Relaxed structures: GePb3C3Sn

In GePb3C3Sn, every Pb atom was replaced by Ti, V or Nb. Each began in the structure of GePb3C3Sn, and the atoms and the lattice relaxed within its symmetry.

GePb3C3Sn (Pmm2), relaxed in rSCAN (VASP):
{"group": "Pmm2", "cell": {"a": 3.791, "b": 7.954, "c": 5.541}, "sites": [["C", "1d", 0.5, 0.5, 0.4824], ["C", "2g", 0, 0.2818, 0.013], ["Ge", "1c", 0.5, 0, 0.5152], ["Pb", "1a", 0, 0, 0.1759], ["Pb", "2h", 0.5, 0.2844, 0.7669], ["Sn", "1b", 0, 0.5, 0.2666]]}

GeTi3C3Sn (started in Pmmm), unstable to distortion according to a learned potential, relaxed in PBEsol (VASP):
{"group": "P4/mmm", "cell": {"a": 3.286, "c": 9.259}, "sites": [["C", "1d", 0.5, 0.5, 0.5], ["C", "2g", 0, 0, 0.2483], ["Ge", "1c", 0.5, 0.5, 0], ["Sn", "1b", 0, 0, 0.5], ["Ti", "1a", 0, 0, 0], ["Ti", "2h", 0.5, 0.5, 0.268]]}

GeTi3C3Sn (Pmmm), unstable to distortion according to a learned potential, relaxed in rSCAN (VASP):
{"group": "Pmmm", "cell": {"a": 3.3, "b": 3.305, "c": 9.323}, "sites": [["C", "1h", 0.5, 0.5, 0.5], ["C", "2q", 0, 0, 0.2507], ["Ge", "1f", 0.5, 0.5, 0], ["Sn", "1c", 0, 0, 0.5], ["Ti", "1a", 0, 0, 0], ["Ti", "2t", 0.5, 0.5, 0.2687]]}

GeV3C3Sn (Pmm2), relaxed in rSCAN (VASP):
{"group": "Pmm2", "cell": {"a": 3.349, "b": 6.852, "c": 5.076}, "sites": [["C", "1d", 0.5, 0.5, 0.5581], ["C", "2g", 0, 0.268, 0.9835], ["Ge", "1c", 0.5, 0, 0.4824], ["Sn", "1b", 0, 0.5, 0.2904], ["V", "1a", 0, 0, 0.111], ["V", "2h", 0.5, 0.2725, 0.7955]]}

GeNb3C3Sn (Pmm2), unstable to distortion according to a learned potential, relaxed in PBEsol (VASP):
{"group": "Pmm2", "cell": {"a": 3.443, "b": 7.14, "c": 5.356}, "sites": [["C", "1d", 0.5, 0.5, 0.5422], ["C", "2g", 0, 0.2782, 0.9946], ["Ge", "1c", 0.5, 0, 0.4809], ["Nb", "1a", 0, 0, 0.1168], ["Nb", "2h", 0.5, 0.2697, 0.7894], ["Sn", "1b", 0, 0.5, 0.2919]]}

GeNb3C3Sn (Pmm2), unstable to distortion according to a learned potential, relaxed in rSCAN (VASP):
{"group": "Pmm2", "cell": {"a": 3.492, "b": 7.245, "c": 5.356}, "sites": [["C", "1d", 0.5, 0.5, 0.5371], ["C", "2g", 0, 0.2772, 0.9949], ["Ge", "1c", 0.5, 0, 0.4853], ["Nb", "1a", 0, 0, 0.1229], ["Nb", "2h", 0.5, 0.2711, 0.7887], ["Sn", "1b", 0, 0.5, 0.2876]]}

GeNb3C3Sn (Pmm2), held on the lattice of GePb3C3Sn, relaxed in r2SCAN (VASP):
{"group": "Pmm2", "cell": {"a": 3.781, "b": 7.933, "c": 5.523}, "sites": [["C", "1d", 0.5, 0.5, 0.646], ["C", "2g", 0, 0.2192, 0.9258], ["Ge", "1c", 0.5, 0, 0.4506], ["Nb", "1a", 0, 0, 0.1129], ["Nb", "2h", 0.5, 0.255, 0.7756], ["Sn", "1b", 0, 0.5, 0.3877]]}

GeNb3C3Sn (Pmm2), held on the lattice of GePb3C3Sn, relaxed in PBEsol (VASP):
{"group": "Pmm2", "cell": {"a": 3.749, "b": 7.91, "c": 5.498}, "sites": [["C", "1d", 0.5, 0.5, 0.6477], ["C", "2g", 0, 0.2231, 0.9277], ["Ge", "1c", 0.5, 0, 0.4524], ["Nb", "1a", 0, 0, 0.1052], ["Nb", "2h", 0.5, 0.2543, 0.7764], ["Sn", "1b", 0, 0.5, 0.3865]]}

GeNb3C3Sn (Pmm2), held on the lattice of GePb3C3Sn, relaxed in rSCAN (VASP):
{"group": "Pmm2", "cell": {"a": 3.79, "b": 7.954, "c": 5.541}, "sites": [["C", "1d", 0.5, 0.5, 0.6437], ["C", "2g", 0, 0.2201, 0.9269], ["Ge", "1c", 0.5, 0, 0.4512], ["Nb", "1a", 0, 0, 0.114], ["Nb", "2h", 0.5, 0.2549, 0.7752], ["Sn", "1b", 0, 0.5, 0.387]]}
